Crystal record: TiSiO4 (Ima2)

This crystal was derived from SnSiO4 (Ima2; itself made from SiO2 by substitution) by replacing Sn by Ti.

How was it computed?
Structure relaxed by PBEsol in the program VASP. Relaxed separately: the machine-learned potential MACE-MPA-0.

Computing times, on virtual CPUs of a shared server
Method | k-points | One run
PBEsol (VASP) | 5×5×5 | 4 min on 2 CPUs
revTPSS (VASP) | 5×5×5 | 10 min on 2 CPUs
MACE-MPA-0 | n/a | under 1 s on 1 CPU
One run is the wall time to compute the 12-atom cell from scratch, at fixed geometry with those k-points, plus any analysis of its bands, orbitals and charges, which differs between methods.

Where are the atoms?
The crystal is orthorhombic (Ima2). Its primitive cell in extended XYZ format, in Å:
12
Lattice="-2.73 4.8184 5.105 2.73 -4.8184 5.105 2.73 4.8184 -5.105" pbc="T T T"
O 1.365 3.627 0.109
O 1.365 1.192 5.214
O 2.73 0 2.901
O 0 0 7.156
O 0 4.818 2.051
O 0 0 2.901
O -1.365 6.997 2.586
O 1.365 2.639 2.586
Si 1.365 0.822 6.803
Si 1.365 3.997 1.698
Ti 1.365 3.781 -1.689
Ti 1.365 1.037 3.416

Ti has 4 O at 1.79 to 1.80 Å; Si has 4 O at 1.62 to 1.63 Å.

What does the calculation predict?
Method | Band gap (eV) | Formation energy (eV/atom) | Volume per atom (Å³) | Harmonic-mean electron mass (m_e)
PBEsol | 3.71 | −2.942 | 22.38 | 4.828
MACE-MPA-0 | n/a | −3.032 | 23.11 | n/a

In PBEsol the gap is nearly direct; the valence edge is mainly O p; the conduction edge is mainly Ti d.

What is known of its stability?
At 0 K, MACE-MPA-0 finds it unstable, with imaginary vibration at the zone centre (down to 82i cm⁻¹).